TiNbCAs (P-6m2)

The starting structure is a calculated one from the Open Quantum Materials Database.

Structure relaxed by r2SCAN in our DFT code. Relaxed separately: PBEsol (our DFT code) and the machine-learned potential PET-OMat-S.

Computing times, on virtual CPUs of a shared AMD EPYC server
Method | k-points | One run
r2SCAN (our DFT code) | 14×14×4 | 50 s on 1 CPU
PBEsol (our DFT code) | 14×14×4 | 49 s on 1 CPU
SCAN (VASP) | 14×14×4 | not given
r2SCAN-L (VASP) | 14×14×4 | not given
HSE06 (our DFT code) | 11×11×3 | 44 s on 6 CPUs
PET-OMat-S | n/a | under 1 s on 1 CPU
PBEsol+DMFT (w2dynamics) | 16×16×4 | not given
One run is the wall time to compute the 8-atom cell from scratch, at fixed geometry with those k-points, plus any analysis of its bands, orbitals and charges, which differs between methods. DMFT's k-points and times are for primitive cells, which can have fewer atoms, and one run covers its bands and all the iterations of its loop.

The formation energy's elemental references include diamond-cubic C. The resistivity is only the part that phonons cause in a perfect, ordered crystal, by the Boltzmann equation with harmonic phonons and no thermal expansion. In tests, half of 74 compounds measured 1.1 to 2 times r2SCAN's value, or 1.2 to 2.1 times PBEsol's, in part from their defects. A quarter measured more, carbides often several times as much, and a few about a third less than was computed. The mean over directions is the inverse of the mean conductivity, and is near a polycrystal's value.

Property | r2SCAN | PBEsol | PET-OMat-S
Formation energy (eV/atom) | −0.950 | −0.898 | −0.800
Volume per atom (Å³) | 13.76 | 13.43 | 13.92
Resistivity from phonons at 300 K (mean over directions), in μΩ cm | 44.6 | 35.5 | n/a
Bulk modulus (GPa) | n/a | 206 | 181

It has no band gap in r2SCAN, and the states at the Fermi level are mainly Nb d and Ti d. It has none in HSE06 either. Dynamical mean-field theory (PBEsol+DMFT in w2dynamics; U = 3 eV and J = 0.48 eV on Nb d; U = 3.7 eV and J = 0.57 eV on Ti d; a static U of 2 eV on As p) describes the paramagnet at 600 K. Such results depend on U and J, and some true Mott insulators stay metals. The paramagnet is a Fermi liquid. It has a mass enhancement of 1.1 and no large unscreened d moment.

At 0 K, r2SCAN finds no imaginary vibration in a supercell of 400 atoms.

data_TiNbCAs
_symmetry_space_group_name_H-M 'P-6m2'
_symmetry_Int_Tables_number 187
_cell_length_a 3.273
_cell_length_b 3.273
_cell_length_c 11.864
_cell_angle_alpha 90
_cell_angle_beta 90
_cell_angle_gamma 120
loop_
_atom_site_label
_atom_site_fract_x
_atom_site_fract_y
_atom_site_fract_z
C1 0.3333 0.6667 0.2575
Ti1 0.6667 0.3333 0.3493
As1 0.6667 0.3333 0
As2 0 0 0.5
Nb1 0 0 0.1564